Relaxed structures: Cu2InGaS4

In Cu2InGaS4, a fraction x of the S atoms was replaced by Se. Every composition used one cell of 8 atoms with 4 of these sites, and the atoms and the lattice relaxed.

Cu2InGaS4 (I-42m), relaxed in r2SCAN+SOC:
{"group": "I-42m", "cell": {"a": 5.426, "c": 10.774}, "sites": [["Cu", "4d", 0, 0.5, 0.25], ["Ga", "2b", 0, 0, 0.5], ["In", "2a", 0, 0, 0], ["S", "8i", 0.2347, 0.2347, 0.6328]]}

Cu2InGaSeS3 (Cm), relaxed in PBEsol:
{"group": "Cm", "cell": {"a": 7.744, "b": 7.711, "c": 6.645, "beta": 125.41}, "sites": [["Cu", "4b", 0.0072, 0.2648, 0.5112], ["Ga", "2a", 0.4904, 0, 0.992], ["In", "2a", 0.0008, 0, 0.9934], ["S", "2a", 0.3952, 0, 0.2626], ["S", "4b", 0.3637, 0.2351, 0.7274], ["Se", "2a", 0.3718, 0.5, 0.2749]]}

Cu2InGaSeS3 (Cm), relaxed in HSE06:
{"group": "Cm", "cell": {"a": 7.817, "b": 7.76, "c": 6.753, "beta": 125.15}, "sites": [["Cu", "4b", 0.0066, 0.2643, 0.5104], ["Ga", "2a", 0.491, 0, 0.9924], ["In", "2a", 0.0012, 0, 0.9945], ["S", "2a", 0.3899, 0, 0.2522], ["S", "4b", 0.3685, 0.2356, 0.7371], ["Se", "2a", 0.3677, 0.5, 0.266]]}

Cu2InGaSe2S2 (Fmm2), relaxed in PBEsol:
{"group": "Fmm2", "cell": {"a": 7.79, "b": 7.858, "c": 10.99}, "sites": [["Cu", "8b", 0.25, 0.25, 0.2389], ["Ga", "4a", 0, 0, 0.5079], ["In", "4a", 0, 0, 0.0066], ["S", "8d", 0.2353, 0, 0.6375], ["Se", "8c", 0, 0.2356, 0.3664]]}

Cu2InGaSe2S2 (Fmm2), relaxed in r2SCAN+SOC:
{"group": "Fmm2", "cell": {"a": 7.82, "b": 7.906, "c": 11.084}, "sites": [["Cu", "8b", 0.25, 0.25, 0.2387], ["Ga", "4a", 0, 0, 0.5078], ["In", "4a", 0, 0, 0.0064], ["S", "8d", 0.235, 0, 0.6355], ["Se", "8c", 0, 0.2354, 0.3687]]}

Cu2InGaSe2S2 (Fmm2), relaxed in HSE06:
{"group": "Fmm2", "cell": {"a": 7.826, "b": 7.941, "c": 11.2}, "sites": [["Cu", "8b", 0.25, 0.25, 0.2396], ["Ga", "4a", 0, 0, 0.5076], ["In", "4a", 0, 0, 0.0056], ["S", "8d", 0.2358, 0, 0.6327], ["Se", "8c", 0, 0.2357, 0.3711]]}

Cu2InGaSe3S (Cm), relaxed in PBEsol:
{"group": "Cm", "cell": {"a": 7.912, "b": 7.953, "c": 6.81, "beta": 125.32}, "sites": [["Cu", "4b", 0.496, 0.2357, 0.489], ["Ga", "2a", 0.4979, 0, 0.0078], ["In", "2a", 0.0076, 0, 0.0065], ["S", "2a", 0.3975, 0, 0.2679], ["Se", "2a", 0.375, 0.5, 0.2801], ["Se", "4b", 0.3649, 0.2359, 0.7298]]}

Cu2InGaSe3S (Cm), relaxed in HSE06:
{"group": "Cm", "cell": {"a": 7.955, "b": 8.016, "c": 6.911, "beta": 124.95}, "sites": [["Cu", "4b", 0.4961, 0.236, 0.4897], ["Ga", "2a", 0.4983, 0, 0.0075], ["In", "2a", 0.0068, 0, 0.0056], ["S", "2a", 0.3922, 0, 0.2576], ["Se", "2a", 0.3711, 0.5, 0.2713], ["Se", "4b", 0.3696, 0.2361, 0.7393]]}

Cu2InGaSe4 (I-42m), relaxed in r2SCAN+SOC:
{"group": "I-42m", "cell": {"a": 5.708, "c": 11.356}, "sites": [["Cu", "4d", 0, 0.5, 0.25], ["Ga", "2b", 0, 0, 0.5], ["In", "2a", 0, 0, 0], ["Se", "8i", 0.2359, 0.2359, 0.6341]]}

Cu2InGaSe4 (I-42m), relaxed in HSE06:
{"group": "I-42m", "cell": {"a": 5.719, "c": 11.469}, "sites": [["Cu", "4d", 0, 0.5, 0.25], ["Ga", "2b", 0, 0, 0.5], ["In", "2a", 0, 0, 0], ["Se", "8i", 0.2364, 0.2364, 0.6316]]}
